Computed properties of Hf2NbSe6 (Immm)

Hf2NbSe6 was modelled from Hf2ZrO6 (Immm; itself made from HfO2 by substitution) by replacing Zr by Ti, then replacing O by Se, then replacing Ti by Nb.

How was it computed?
Structure relaxed by PBE in the program VASP.

Computing times, on virtual CPUs of a shared server
Method | k-points | One run
PBE (VASP) | 6×6×6 | 3.5 min on 2 CPUs
r2SCAN (VASP) | 6×6×6 | 7.1 min on 2 CPUs
One run is the wall time to compute the 9-atom cell from scratch, at fixed geometry with those k-points, plus any analysis of its bands, orbitals and charges, which differs between methods.

A machine-learned potential finds that this structure, once disturbed, distorts and gains at least 241 meV per atom. The density of states is a broadened average over interpolated bands, and can be 20% or more from the value at the Fermi level itself.

Where are the atoms?
The crystal is orthorhombic (Immm). Its primitive cell in extended XYZ format, in Å:
9
Lattice="-4.8966 0 0 0 6.6285 0 2.4483 -3.3143 -6.2517" pbc="T T T"
Se 0 -1.783 -4.215
Se -2.448 5.098 -2.036
Se -2.448 1.531 -2.036
Se 0 1.811 0
Se 0 4.817 0
Se 0 1.783 -4.215
Nb -2.448 3.314 0
Hf -2.448 3.314 -4.132
Hf 0 0 -2.12

What does the calculation predict?
Property | PBE
Formation energy (eV/atom) | −0.731
Volume per atom (Å³) | 22.55
Density of states at E_F (states/eV per atom) | 0.80

It has no band gap in PBE. The machine-learned potential SevenNet-0 has no result, as it relaxes the crystal to another structure.